Relaxed structures: Sc2AlGaO6

In Sc2AlGaO6, one Sc atom in 8 (site 2 of 2) was replaced by Ca, Ti or La. All runs used one cell of 40 atoms, in which the atoms and the lattice relaxed.

Ca substituting for Sc (site 2 of 2) in Sc2AlGaO6 (R3), 1 in 8, spin-polarized, relaxed in PBEsol (VASP):
{"group": "R3", "cell": {"a": 10.304, "c": 13.417}, "sites": [["Al", "3a", 0, 0, 0.3467], ["Al", "9b", 0.0035, 0.5005, 0.351], ["Ca", "3a", 0, 0, 0.1228], ["Ga", "3a", 0, 0, 0.8541], ["Ga", "9b", 0.0013, 0.5012, 0.8552], ["O", "9b", 0.0025, 0.6918, 0.0866], ["O", "9b", 0.0069, 0.2119, 0.0846], ["O", "9b", 0.0133, 0.3161, 0.5867], ["O", "9b", 0.0138, 0.818, 0.5877], ["O", "9b", 0.0168, 0.1578, 0.7511], ["O", "9b", 0.0184, 0.8596, 0.2589], ["O", "9b", 0.1681, 0.0252, 0.4189], ["O", "9b", 0.1781, 0.1491, 0.9242], ["Sc", "3a", 0, 0, 0.6374], ["Sc", "9b", 0.0021, 0.4997, 0.1355], ["Sc", "9b", 0.1665, 0.3342, 0.9726]]}

Ti substituting for Sc (site 2 of 2) in Sc2AlGaO6 (R3), 1 in 8, spin-polarized, relaxed in PBEsol (VASP):
{"group": "R3", "cell": {"a": 10.229, "c": 13.461}, "sites": [["Al", "3a", 0, 0, 0.3504], ["Al", "9b", 0.1671, 0.832, 0.6844], ["Ga", "3a", 0, 0, 0.8563], ["Ga", "9b", 0.1664, 0.8329, 0.1875], ["O", "9b", 0.0051, 0.1858, 0.0856], ["O", "9b", 0.0059, 0.6908, 0.0841], ["O", "9b", 0.0125, 0.3179, 0.5884], ["O", "9b", 0.013, 0.8185, 0.5877], ["O", "9b", 0.0138, 0.8614, 0.2526], ["O", "9b", 0.0214, 0.1631, 0.7522], ["O", "9b", 0.1724, 0.0247, 0.4172], ["O", "9b", 0.181, 0.1516, 0.9204], ["Sc", "3a", 0, 0, 0.6408], ["Sc", "9b", 0.0015, 0.5008, 0.6396], ["Sc", "9b", 0.1666, 0.3337, 0.4699], ["Ti", "3a", 0, 0, 0.1431]]}

La substituting for Sc (site 2 of 2) in Sc2AlGaO6 (R3), 1 in 8, relaxed in PBEsol (VASP):
{"group": "R3", "cell": {"a": 10.35, "c": 13.399}, "sites": [["Al", "3a", 0, 0, 0.3472], ["Al", "9b", 0.0075, 0.5027, 0.351], ["Ga", "3a", 0, 0, 0.853], ["Ga", "9b", 0.168, 0.8314, 0.1893], ["La", "3a", 0, 0, 0.1055], ["O", "9b", 0.0028, 0.6919, 0.0872], ["O", "9b", 0.0059, 0.2195, 0.0859], ["O", "9b", 0.0146, 0.3152, 0.5874], ["O", "9b", 0.0147, 0.819, 0.5883], ["O", "9b", 0.0152, 0.1556, 0.7519], ["O", "9b", 0.0197, 0.8609, 0.2567], ["O", "9b", 0.1668, 0.0248, 0.4184], ["O", "9b", 0.1744, 0.148, 0.9289], ["Sc", "3a", 0, 0, 0.6376], ["Sc", "9b", 0.0034, 0.499, 0.1353], ["Sc", "9b", 0.1676, 0.3391, 0.972]]}
